Crystal record: Pd5AgSe (P4/mmm)

The starting structure is a calculated one from the Alexandria database (agm005802950).

Our DFT code relaxed the cell in r2SCAN, with our DFT code's soft PAW datasets, plane waves to 500 eV, Gaussian smearing of 0.1 eV. A copy was also relaxed with the hybrid HSE06 (our DFT code), PBEsol (our DFT code) and the machine-learned potential PET-MAD-S 1.6.

Computing times, on virtual CPUs of a shared AMD EPYC server
Method | k-points | One run
r2SCAN (our DFT code) | 10×10×6 | 83 s on 1 CPU
r2SCAN (VASP) | 10×10×6 | not given
PBEsol (our DFT code) | 10×10×6 | 50 s on 1 CPU
r2SCAN+SOC (our DFT code) | 10×10×6 | 3.4 min on 6 CPUs
r2SCAN-L (VASP) | 10×10×6 | not given
HSE06 (our DFT code) | 8×8×5 | 2.1 min on 6 CPUs
PET-MAD-S 1.6 | n/a | under 1 s on 1 CPU
PBEsol+DMFT (w2dynamics) | 10×10×6 | not given
One run is the wall time to compute the 7-atom cell from scratch, at fixed geometry with those k-points, plus any analysis of its bands, orbitals and charges, which differs between methods. DMFT's k-points and times are for primitive cells, which can have fewer atoms, and one run covers its bands and all the iterations of its loop.

HSE06 tends to make a metal's bands too wide and its moments too large, so a GGA is often nearer to measurement. The density of states is a broadened average over interpolated bands, and can be 20% or more from the value at the Fermi level itself.

Property | r2SCAN | HSE06 | PBEsol | PET-MAD-S 1.6
Formation energy (eV/atom) | −0.150 | −0.258 | −0.131 | −0.149
Volume per atom (Å³) | 16.20 | 16.13 | 15.73 | 16.17
Bulk modulus (GPa) | 147 | n/a | 164 | 144
Density of states at E_F (states/eV per atom) | 0.43 | 0.34 | 0.45 | n/a
Shear modulus (GPa) | 42 | n/a | 49 | 39
Debye temperature from elasticity (K) | 265 | n/a | 284 | 257
Highest phonon at Γ (cm⁻¹) | n/a | n/a | 219 | 213

It has no band gap in r2SCAN. It has none in HSE06 either. Dynamical mean-field theory (PBEsol+DMFT in w2dynamics; U = 5.1 eV and J = 0.7 eV on Pd d; a static U of 3 eV on Se p) describes the paramagnet at 600 K. Such results depend on U and J, and some true Mott insulators stay metals. The paramagnet is a Fermi liquid. It has a mass enhancement of 1.1 and no large unscreened d moment.

At 0 K, PBEsol finds no imaginary vibration at the zone centre.

{"space_group": "P4/mmm (No. 123)", "abc_angstrom": [4, 4, 7.087], "angles": [90, 90, 90], "sites": [["Se", "1b", 0, 0, 0.5], ["Pd", "1a", 0, 0, 0], ["Pd", "4i", 0, 0.5, 0.2822], ["Ag", "1c", 0.5, 0.5, 0]]}